Crystal record: ZrGe2S3Se3 (Cm)

ZrGe2S3Se3 was derived from HfSSe (Cm; itself made from HfS2 by substitution) by replacing 33.3% of the Hf by Zr in an ordered pattern, then replacing Hf by Ge.

r2SCAN+D3(BJ): meta-GGA DFT (VASP), gave the structure
rev-vdW-DF2: plane-wave DFT (VASP), relaxed for itself

Computing times, on virtual CPUs of a shared Intel Xeon server
Method | k-points | One run
r2SCAN+D3(BJ) (VASP) | 9×9×4 | not given
r2SCAN+D3(BJ) (GPAW) | 9×9×4 | 6.1 min on 8 CPUs
rev-vdW-DF2 (VASP) | 9×9×4 | not given
HSE06+D3(BJ) (VASP) | 5×5×2 | not given
One run is the wall time to compute the 9-atom cell from scratch, at fixed geometry with those k-points, plus any analysis of its bands, orbitals and charges, which differs between methods.

The formation energy's elemental references include the S8 molecule. The density of states is a broadened average over interpolated bands, and can be 20% or more from the value at the Fermi level itself.

Property | r2SCAN+D3(BJ) | rev-vdW-DF2
Formation energy (eV/atom) | −0.661 | −0.592
Volume per atom (Å³) | 22.61 | 22.65
Density of states at E_F (states/eV per atom) | 0.18 | 0.21

It has no band gap in r2SCAN+D3(BJ).

{"space_group": "Cm (No. 8)", "abc_angstrom": [13.866, 3.501, 8.739], "angles": [90, 106.42, 90], "sites": [["S", "2a", 0.1422, 0, 0.5208], ["S", "2a", 0.8109, 0, 0.85], ["S", "2a", 0.1934, 0, 0.1628], ["Se", "2a", 0.5376, 0, 0.7909], ["Se", "2a", 0.4758, 0, 0.2069], ["Se", "2a", 0.8541, 0, 0.4824], ["Zr", "2a", 0.0077, 0, 0.9896], ["Ge", "2a", 0.3123, 0, 0.661], ["Ge", "2a", 0.6659, 0, 0.3357]]}